Relaxed structures: B6As

Shear strain was applied to B6As between [0001] and [11-20]. The strain is the decrease of the right angle between them, in hundredths of a radian. Only the atoms relaxed in the strained cells.

B6As (R-3m), relaxed in MS2 (VASP):
{"group": "R-3m", "cell": {"a": 6.122, "c": 11.853}, "sites": [["As", "6c", 0, 0, 0.3992], ["B", "18h", 0.0331, 0.5166, 0.6947], ["B", "18h", 0.1031, 0.2062, 0.8811]]}

B6As (R-3m), +0.75% shear strain between [0001] and [11-20], relaxed in PBEsol (VASP):
{"group": "P-1", "cell": {"a": 5.287, "b": 5.304, "c": 5.321, "alpha": 70.48, "beta": 70.61, "gamma": 70.74}, "sites": [["As", "2i", 0.3994, 0.3991, 0.3987], ["B", "2i", 0.016, 0.0155, 0.3245], ["B", "2i", 0.0163, 0.3247, 0.0153], ["B", "2i", 0.1781, 0.7277, 0.178], ["B", "2i", 0.1784, 0.1783, 0.7279], ["B", "2i", 0.2725, 0.8222, 0.8223], ["B", "2i", 0.3249, 0.016, 0.0155]]}

B6As (R-3m), +0.75% shear strain between [0001] and [11-20], relaxed in MS2 (VASP):
{"group": "P-1", "cell": {"a": 5.284, "b": 5.301, "c": 5.318, "alpha": 70.4, "beta": 70.54, "gamma": 70.67}, "sites": [["As", "2i", 0.3996, 0.3992, 0.3989], ["B", "2i", 0.016, 0.0156, 0.3249], ["B", "2i", 0.0162, 0.3251, 0.0153], ["B", "2i", 0.1782, 0.7278, 0.178], ["B", "2i", 0.1784, 0.1784, 0.728], ["B", "2i", 0.2723, 0.8222, 0.8222], ["B", "2i", 0.3253, 0.016, 0.0155]]}

B6As (R-3m), +0.75% shear strain between [0001] and [11-20], relaxed in LDA (CP2K):
{"group": "P-1", "cell": {"a": 5.241, "b": 5.258, "c": 5.275, "alpha": 70.43, "beta": 70.56, "gamma": 70.69}, "sites": [["As", "2i", 0.3994, 0.399, 0.3986], ["B", "2i", 0.0157, 0.0152, 0.324], ["B", "2i", 0.0159, 0.3242, 0.015], ["B", "2i", 0.1781, 0.7275, 0.178], ["B", "2i", 0.1784, 0.1783, 0.7277], ["B", "2i", 0.2727, 0.8222, 0.8223], ["B", "2i", 0.3244, 0.0157, 0.0152]]}

B6As (R-3m), +1.5% shear strain between [0001] and [11-20], relaxed in PBEsol (VASP):
{"group": "P-1", "cell": {"a": 5.27, "b": 5.304, "c": 5.338, "alpha": 70.35, "beta": 70.61, "gamma": 70.87}, "sites": [["As", "2i", 0.3998, 0.399, 0.3983], ["B", "2i", 0.0163, 0.0153, 0.3243], ["B", "2i", 0.0168, 0.3247, 0.0148], ["B", "2i", 0.1782, 0.7277, 0.1779], ["B", "2i", 0.1788, 0.1786, 0.728], ["B", "2i", 0.2726, 0.8225, 0.8226], ["B", "2i", 0.3251, 0.0162, 0.0152]]}

B6As (R-3m), +1.5% shear strain between [0001] and [11-20], relaxed in MS2 (VASP):
{"group": "P-1", "cell": {"a": 5.267, "b": 5.301, "c": 5.335, "alpha": 70.27, "beta": 70.53, "gamma": 70.8}, "sites": [["As", "2i", 0.4, 0.3992, 0.3985], ["B", "2i", 0.0163, 0.0154, 0.3247], ["B", "2i", 0.0167, 0.3251, 0.0148], ["B", "2i", 0.1782, 0.7278, 0.178], ["B", "2i", 0.1788, 0.1786, 0.7281], ["B", "2i", 0.2725, 0.8224, 0.8226], ["B", "2i", 0.3255, 0.0162, 0.0153]]}

B6As (R-3m), +1.5% shear strain between [0001] and [11-20], relaxed in LDA (CP2K):
{"group": "P-1", "cell": {"a": 5.224, "b": 5.258, "c": 5.292, "alpha": 70.3, "beta": 70.56, "gamma": 70.82}, "sites": [["As", "2i", 0.3997, 0.399, 0.3983], ["B", "2i", 0.016, 0.015, 0.3238], ["B", "2i", 0.0164, 0.3243, 0.0145], ["B", "2i", 0.1782, 0.7275, 0.1779], ["B", "2i", 0.1788, 0.1786, 0.7279], ["B", "2i", 0.2728, 0.8225, 0.8226], ["B", "2i", 0.3246, 0.0159, 0.0149]]}

B6As (R-3m), +2.25% shear strain between [0001] and [11-20], relaxed in PBEsol (VASP):
{"group": "P-1", "cell": {"a": 5.253, "b": 5.304, "c": 5.355, "alpha": 70.22, "beta": 70.61, "gamma": 71.0}, "sites": [["As", "2i", 0.4002, 0.399, 0.3979], ["B", "2i", 0.0165, 0.0151, 0.324], ["B", "2i", 0.0173, 0.3247, 0.0143], ["B", "2i", 0.1783, 0.7277, 0.1778], ["B", "2i", 0.1791, 0.1789, 0.7282], ["B", "2i", 0.2728, 0.8228, 0.823], ["B", "2i", 0.3252, 0.0165, 0.015]]}

B6As (R-3m), +2.25% shear strain between [0001] and [11-20], relaxed in MS2 (VASP):
{"group": "P-1", "cell": {"a": 5.25, "b": 5.301, "c": 5.352, "alpha": 70.14, "beta": 70.53, "gamma": 70.93}, "sites": [["As", "2i", 0.4004, 0.3992, 0.3981], ["B", "2i", 0.0165, 0.0152, 0.3244], ["B", "2i", 0.0172, 0.3251, 0.0144], ["B", "2i", 0.1783, 0.7278, 0.1779], ["B", "2i", 0.1792, 0.1789, 0.7282], ["B", "2i", 0.2726, 0.8227, 0.8229], ["B", "2i", 0.3257, 0.0165, 0.015]]}

B6As (R-3m), +2.25% shear strain between [0001] and [11-20], relaxed in LDA (CP2K):
{"group": "P-1", "cell": {"a": 5.207, "b": 5.258, "c": 5.309, "alpha": 70.17, "beta": 70.56, "gamma": 70.95}, "sites": [["As", "2i", 0.4001, 0.399, 0.3979], ["B", "2i", 0.0163, 0.0148, 0.3235], ["B", "2i", 0.0169, 0.3243, 0.014], ["B", "2i", 0.1783, 0.7275, 0.1778], ["B", "2i", 0.1791, 0.1788, 0.728], ["B", "2i", 0.273, 0.8228, 0.823], ["B", "2i", 0.3248, 0.0162, 0.0147]]}
